Crystal record: Co3Ga2Ge (Cmmm)

The starting structure is a calculated one from the Alexandria database (agm005855138).

The geometry is from PBEsol (VASP, 500 eV cutoff) under symmetry constraints. Single-point runs followed with r2SCAN (GPAW) and BEEF-vdW (VASP).

Computing times, on virtual CPUs of a shared AMD EPYC server
Method | k-points | One run
PBEsol (VASP) | 10×10×14 | not given
BEEF-vdW (VASP) | 10×10×14 | not given
r2SCAN (GPAW) | 10×10×14 | 18 min on 8 CPUs
One run is the wall time to compute the 6-atom cell from scratch, at fixed geometry with those k-points, plus any analysis of its bands, orbitals and charges, which differs between methods.

BEEF-vdW is a GGA with nonlocal correlation for dispersion forces, fitted with surface chemistry in mind. The density of states is a broadened average over interpolated bands, and can be 20% or more from the value at the Fermi level itself. The spins were started parallel.

data_Co3Ga2Ge
_symmetry_space_group_name_H-M 'Cmmm'
_symmetry_Int_Tables_number 65
_cell_length_a 4.032
_cell_length_b 12.115
_cell_length_c 2.848
_cell_angle_alpha 90
_cell_angle_beta 90
_cell_angle_gamma 90
loop_
_atom_site_label
_atom_site_fract_x
_atom_site_fract_y
_atom_site_fract_z
Co1 0 0 0
Co2 0 0.3398 0
Ga1 0 0.1706 0.5
Ge1 0 0.5 0.5

Property | Method and value
Formation energy (eV/atom) | PBEsol gives −0.280
Spin moment per atom (μB) | PBEsol gives 0.24, r2SCAN gives 0.31, BEEF-vdW gives 0.25
Volume per atom (Å³) | PBEsol gives 11.60
Density of states within 0.4 eV of E_F (states/eV per atom) | PBEsol gives 0.58, r2SCAN gives 0.37, BEEF-vdW gives 0.52

It has no band gap in PBEsol, and the states at the Fermi level are mainly Co d.